Relaxed structures: Bi

Films of Bi were cut with (11-20) or (10-11) faces. Each has the bulk's composition, and bare surfaces. The in-plane lattice was held at the bulk's, and all atoms relaxed.

The (11-20) surface of Bi (R-3m), 13.7 Å film, relaxed in PBE (VASP):
12
Lattice="6.6637 -0.0046 0 -0.3504 4.8227 0 0 0 24.4532" pbc="T T F"
Bi 5.151 0.178 6.588
Bi 1.163 4.64 6.588
Bi 1.626 2.173 8.548
Bi 4.687 2.646 8.548
Bi 1.528 0.054 11.216
Bi 4.785 4.765 11.216
Bi 1.628 2.355 13.237
Bi 4.685 2.463 13.237
Bi 1.53 0.236 15.905
Bi 4.783 4.582 15.905
Bi 4.67 2.227 17.865
Bi 1.644 2.591 17.865
